Relaxed structures: Rb2VMnF6

One point defect at a time was put into Rb2VMnF6: F vacancy; Rb vacancy. The perfect cell has 30 atoms. Its lattice was held, and the atoms relaxed.

Rb2VMnF6 (Fm-3m), spin-polarized, relaxed in PBEsol (Quantum ESPRESSO):
{"group": "Fm-3m", "cell": {"a": 8.339}, "sites": [["F", "24e", 0, 0, 0.2535], ["Mn", "4a", 0, 0, 0], ["Rb", "8c", 0.25, 0.25, 0.25], ["V", "4b", 0, 0, 0.5]]}

A neutral F vacancy in Rb2VMnF6 (Fm-3m), 30-atom cell, spin-polarized, relaxed in r2SCAN (VASP):
{"group": "Fmm2", "cell": {"a": 8.402, "b": 25.205, "c": 8.402}, "sites": [["F", "4a", 0, 0, 0.412], ["F", "8c", 0, 0.0829, 0.6712], ["F", "8c", 0, 0.0829, 0.1639], ["F", "8c", 0, 0.1666, 0.4187], ["F", "8c", 0, 0.1669, 0.9151], ["F", "8c", 0, 0.2491, 0.6665], ["F", "8d", 0.2492, 0, 0.6676], ["F", "16e", 0.2482, 0.1666, 0.667], ["Mn", "4a", 0, 0, 0.6729], ["Mn", "8c", 0, 0.1668, 0.1661], ["Rb", "8b", 0.25, 0.25, 0.4168], ["Rb", "16e", 0.2445, 0.0836, 0.4164], ["V", "4a", 0, 0, 0.1544], ["V", "8c", 0, 0.1662, 0.6675]]}

A neutral F vacancy in Rb2VMnF6 (Fm-3m), 30-atom cell, spin-polarized, relaxed in PBEsol (Quantum ESPRESSO):
{"group": "Fmm2", "cell": {"a": 8.339, "b": 25.016, "c": 8.339}, "sites": [["F", "4a", 0, 0, 0.4108], ["F", "8c", 0, 0.0823, 0.1621], ["F", "8c", 0, 0.0834, 0.6727], ["F", "8c", 0, 0.1665, 0.4208], ["F", "8c", 0, 0.167, 0.9135], ["F", "8c", 0, 0.2485, 0.6666], ["F", "8d", 0.2492, 0, 0.1667], ["F", "16e", 0.2464, 0.1666, 0.6673], ["Mn", "4a", 0, 0, 0.6724], ["Mn", "8c", 0, 0.1666, 0.1662], ["Rb", "8b", 0.25, 0.25, 0.417], ["Rb", "16e", 0.2449, 0.0834, 0.4164], ["V", "4a", 0, 0, 0.1551], ["V", "8c", 0, 0.1662, 0.6678]]}

A neutral Rb vacancy in Rb2VMnF6 (Fm-3m), 30-atom cell, spin-polarized, relaxed in PBEsol (Quantum ESPRESSO):
{"group": "I-4m2", "cell": {"a": 5.896, "c": 25.016}, "sites": [["F", "4e", 0, 0, 0.0814], ["F", "4e", 0, 0, 0.2531], ["F", "4e", 0, 0, 0.4143], ["F", "8g", 0.2454, 0.2454, 0], ["F", "16j", 0.2383, 0.2489, 0.3353], ["Mn", "2b", 0, 0, 0.5], ["Mn", "4e", 0, 0, 0.1706], ["Rb", "2c", 0, 0.5, 0.25], ["Rb", "4f", 0, 0.5, 0.0839], ["Rb", "4f", 0, 0.5, 0.5871], ["V", "2a", 0, 0, 0], ["V", "4e", 0, 0, 0.3323]]}
